Relaxed structures: WMoO4

In WMoO4, a fraction x of the W atoms was replaced by Nb. Every composition used one cell of 12 atoms with 2 of these sites, and the atoms and the lattice relaxed.

NbWMo2O8 (P1), relaxed in LDA (SIESTA):
12
Lattice="-4.833 1.4165 0.1413 -0.0009 5.6633 -0.0001 0.6865 -2.8317 -4.8521" pbc="T T T"
Nb 0.675 2.832 -4.85
O -0.729 0 -3.419
O -0.744 2.831 -3.379
O -3.205 1.416 -2.945
O -3.202 4.249 -2.903
Mo 0.334 1.426 -2.429
Mo 0.333 4.238 -2.429
O -1.08 1.454 -0.982
O -1.078 4.209 -0.982
O -3.544 2.87 -0.504
O -3.543 5.627 -0.504
W -0.01 2.832 -0.004

NbMoO4 (P1), relaxed in PBE+D3(BJ) (VASP):
12
Lattice="-4.9586 1.4459 0.1514 0.0006 5.7855 0.0004 0.7103 -2.893 -4.9696" pbc="T T T"
O -0.718 0 -3.458
O -0.717 2.893 -3.458
O -3.322 1.446 -2.972
O -3.322 4.338 -2.972
Mo 0.345 1.446 -2.48
Mo 0.346 4.339 -2.48
O -1.07 1.447 -1.019
O -1.069 4.339 -1.019
O -3.663 2.892 -0.528
O -3.663 5.785 -0.528
Nb -0.008 0 -0.015
Nb -0.008 2.893 -0.015

NbMoO4 (P1), relaxed in LDA (SIESTA):
12
Lattice="-4.8197 1.4325 0.1629 -0.0014 5.7252 -0.0002 0.7046 -2.8626 -4.9184" pbc="T T T"
O -0.712 0 -3.419
O -0.713 2.862 -3.419
O -3.198 1.433 -2.924
O -3.199 4.295 -2.924
Mo 0.342 1.431 -2.453
Mo 0.341 4.294 -2.454
O -1.062 1.431 -1.016
O -1.062 4.294 -1.016
O -3.533 2.864 -0.515
O -3.534 5.727 -0.515
Nb -0.009 0 -0.012
Nb -0.009 2.863 -0.012
